Lu4SiCCl4 (P2/m)

This crystal was built from Lu2CCl2 (R-3m) by replacing 50% of the C by Si in an ordered pattern.

Method
VASP relaxed the cell in rev-vdW-DF2, with PBE PAW potentials (C, Si, Cl, Lu), a 520 eV cutoff, Gaussian smearing of 0.02 eV. A copy was also relaxed with the machine-learned potential SevenNet-l3i5+D3(BJ), r2SCAN+D3(BJ) (GPAW) and PBEsol+D3(BJ) (GPAW).

Computing times, on virtual CPUs of a shared Intel Xeon server
Method | k-points | One run
rev-vdW-DF2 (VASP) | 7×4×3 | not given
PBEsol+D3(BJ) (GPAW) | 7×4×3 | 4.3 min on 4 CPUs
r2SCAN+D3(BJ) (GPAW) | 7×4×3 | 26 min on 8 CPUs
SCAN+rVV10 (VASP) | 7×4×3 | not given
HSE06+D3(BJ) (VASP) | 4×2×2 | not given
SevenNet-l3i5+D3(BJ) | n/a | under 1 s on 1 CPU
One run is the wall time to compute the 10-atom cell from scratch, at fixed geometry with those k-points, plus any analysis of its bands, orbitals and charges, which differs between methods.

The formation energy's elemental references include diamond-cubic C.

Properties
Property | Method and value
Formation energy (eV/atom) | rev-vdW-DF2 gives −1.590, SevenNet-l3i5+D3(BJ) gives −1.626, r2SCAN+D3(BJ) gives −1.768, PBEsol+D3(BJ) gives −1.584
Volume per atom (Å³) | rev-vdW-DF2 gives 22.11, SevenNet-l3i5+D3(BJ) gives 21.99, r2SCAN+D3(BJ) gives 22.00, PBEsol+D3(BJ) gives 20.60
Bulk modulus (GPa) | SevenNet-l3i5+D3(BJ) gives 41

It has no band gap in rev-vdW-DF2. The hybrid LC-ωPBE in the program VASP has no result, as it ends with partly filled bands, in which exact exchange at long range can trap a run.

Stability
At 0 K, SevenNet-l3i5+D3(BJ) finds no imaginary vibration in a supercell of 80 atoms. Its rev-vdW-DF2 energy of mixing from Lu2CCl2 and Lu2SiCl2 in the R-3m structure is +52 meV/atom.

Structure
Monoclinic, P2/m (No. 10), with a = 6.636 Å, b = 3.650 Å, c = 9.420 Å, β = 104.3°
Si 1a (0, 0, 0)
C 1e (1/2, 1/2, 0)
Cl 2m (0.227, 0, 0.652), 2n (0.282, 1/2, 0.329)
Lu 2n (0.137, 1/2, 0.835), 2m (0.403, 0, 0.147)